AuSbS2 (R3m)

AuSbS2 was derived from AuSbTe2 (R3m; itself made from PtTe by substitution) by replacing Te by S.

Method
Structure relaxed by PBEsol in the program VASP.

Computing times, on virtual CPUs of a shared server
Method | k-points | One run
PBEsol (VASP) | 11×11×11 | 1.9 min on 1 CPU
r2SCAN (VASP) | 11×11×11 | 5.6 min on 1 CPU
One run is the wall time to compute the 4-atom cell from scratch, at fixed geometry with those k-points, plus any analysis of its bands, orbitals and charges, which differs between methods.

The density of states is a broadened average over interpolated bands, and can be 20% or more from the value at the Fermi level itself. The formation energy's elemental references include the S8 molecule. The Fermi velocity is from interpolated bands, which at times puts it 10 to 20% too low.

Properties
Property | PBEsol
Formation energy (eV/atom) | −0.015
Volume per atom (Å³) | 22.38
Density of states at E_F (states/eV per atom) | 0.21
Mean Fermi velocity (10⁵ m/s) | 4.4

It has no band gap in PBEsol, and the states at the Fermi level are mainly S p and Au d. The machine-learned potential MACE-MPA-0 has no result, as it relaxes the crystal to another structure.

Structure
data_AuSbS2
_symmetry_space_group_name_H-M 'R3m'
_symmetry_Int_Tables_number 160
_cell_length_a 4.022
_cell_length_b 4.022
_cell_length_c 19.171
_cell_angle_alpha 90
_cell_angle_beta 90
_cell_angle_gamma 120
loop_
_atom_site_label
_atom_site_fract_x
_atom_site_fract_y
_atom_site_fract_z
Sb1 0 0 0.3706
S1 0 0 0.9125
S2 0 0 0.1099
Au1 0 0 0.607